BeMg3STe3 (R3m)

BeMg3STe3 was derived from CdHg3STe3 (R3m; itself made from CdHg3Te4 by substitution) by replacing Hg by Zn, then replacing Cd by Be, then replacing Zn by Mg.

We optimised the atoms and lattice with plane-wave HSE06 in our DFT code, keeping the symmetry. We then ran mBJ (VASP) on the result. For comparison we relaxed it with r2SCAN (our DFT code) and the machine-learned potential PET-OMat-S.

Computing times, on virtual CPUs of a shared AMD EPYC server
Method | k-points | One run
HSE06 (our DFT code) | 5×5×5 | 2.5 min on 4 CPUs
r2SCAN (our DFT code) | 5×5×5 | 56 s on 1 CPU
mBJ (VASP) | 5×5×5 | not given
PET-OMat-S | n/a | under 1 s on 1 CPU
One run is the wall time to compute the 8-atom cell from scratch, at fixed geometry with those k-points, plus any analysis of its bands, orbitals and charges, which differs between methods.

Spin-orbit coupling is left out of the properties listed below, though the crystal holds Te. The formation energy's elemental references include the S8 molecule.

data_BeMg3STe3
_symmetry_space_group_name_H-M 'R3m'
_symmetry_Int_Tables_number 160
_cell_length_a 8.627
_cell_length_b 8.627
_cell_length_c 10.317
_cell_angle_alpha 90
_cell_angle_beta 90
_cell_angle_gamma 120
loop_
_atom_site_label
_atom_site_fract_x
_atom_site_fract_y
_atom_site_fract_z
S1 0 0 0.7703
Be1 0 0 0.9808
Te1 0.1536 0.3073 0.0743
Mg1 0.5114 0.0228 0.0087

Mg has 1 S at 2.52 and 3 Te at 2.76 to 2.79 Å; Be has 1 S at 2.17 and 3 Te at 2.49 Å.

Band gap (eV): HSE06 gives 2.68, r2SCAN gives 2.39, mBJ gives 2.83
Formation energy (eV/atom): HSE06 gives −0.965, r2SCAN gives −0.989, PET-OMat-S gives −0.824
Volume per atom (Å³): HSE06 gives 27.70, r2SCAN gives 27.84, PET-OMat-S gives 28.30
Bulk modulus (GPa): PET-OMat-S gives 43
Harmonic-mean electron mass (m_e): r2SCAN gives 0.276, mBJ gives 0.330
Harmonic-mean hole mass (m_e): r2SCAN gives 0.57, mBJ gives 0.69

In HSE06 the gap is direct.

At 0 K, HSE06 finds no imaginary vibration at the zone centre.